Relaxed structures: BaMn2Ge2

Films of BaMn2Ge2 with (100) faces were cut to different thicknesses. Each has the bulk's composition, and bare surfaces. The in-plane lattice was held at the bulk's, and all atoms relaxed.

The (100) surface of BaMn2Ge2 (I4/mmm), 4.0 Å film, spin-polarized, relaxed in PBEsol:
10
Lattice="4.0262 0 0 0 12.4382 0 0 0 15.0131" pbc="T T F"
Ba 2.013 6.219 6.374
Ge 2.013 1.528 6.618
Ge 2.013 10.91 6.618
Mn 0 2.803 6.71
Mn 0 9.636 6.71
Mn 2.013 3.416 8.303
Mn 2.013 9.022 8.303
Ge 0 4.691 8.395
Ge 0 7.747 8.395
Ba 0 0 8.639

The (100) surface of BaMn2Ge2 (I4/mmm), 6.0 Å film, spin-polarized, relaxed in PBEsol:
15
Lattice="4.0262 0 0 0 12.4382 0 0 0 17.0263" pbc="T T F"
Ba 2.013 6.219 6.255
Ge 2.013 2.128 6.508
Ge 2.013 10.311 6.508
Mn 0 3.101 7.102
Mn 0 9.337 7.102
Ba 0 0 8.513
Mn 2.013 3.5 8.513
Ge 0 4.986 8.513
Ge 0 7.452 8.513
Mn 2.013 8.938 8.513
Mn 0 3.101 9.924
Mn 0 9.337 9.924
Ge 2.013 2.128 10.518
Ge 2.013 10.311 10.518
Ba 2.013 6.219 10.771

The (100) surface of BaMn2Ge2 (I4/mmm), 8.1 Å film, spin-polarized, relaxed in PBEsol:
20
Lattice="4.0262 0 0 0 12.4382 0 0 0 19.0394" pbc="T T F"
Ge 2.013 2.647 6.603
Ge 2.013 9.791 6.603
Ba 2.013 6.219 6.805
Ba 0 0 7.375
Mn 0 3.419 7.437
Mn 0 9.019 7.437
Mn 2.013 3.5 8.973
Mn 2.013 8.938 8.973
Ge 0 4.962 9.234
Ge 0 7.476 9.234
Ge 2.013 1.257 9.806
Ge 2.013 11.181 9.806
Mn 0 2.719 10.066
Mn 0 9.719 10.066
Mn 2.013 2.8 11.603
Mn 2.013 9.638 11.603
Ba 2.013 6.219 11.665
Ba 0 0 12.234
Ge 0 3.572 12.436
Ge 0 8.867 12.436
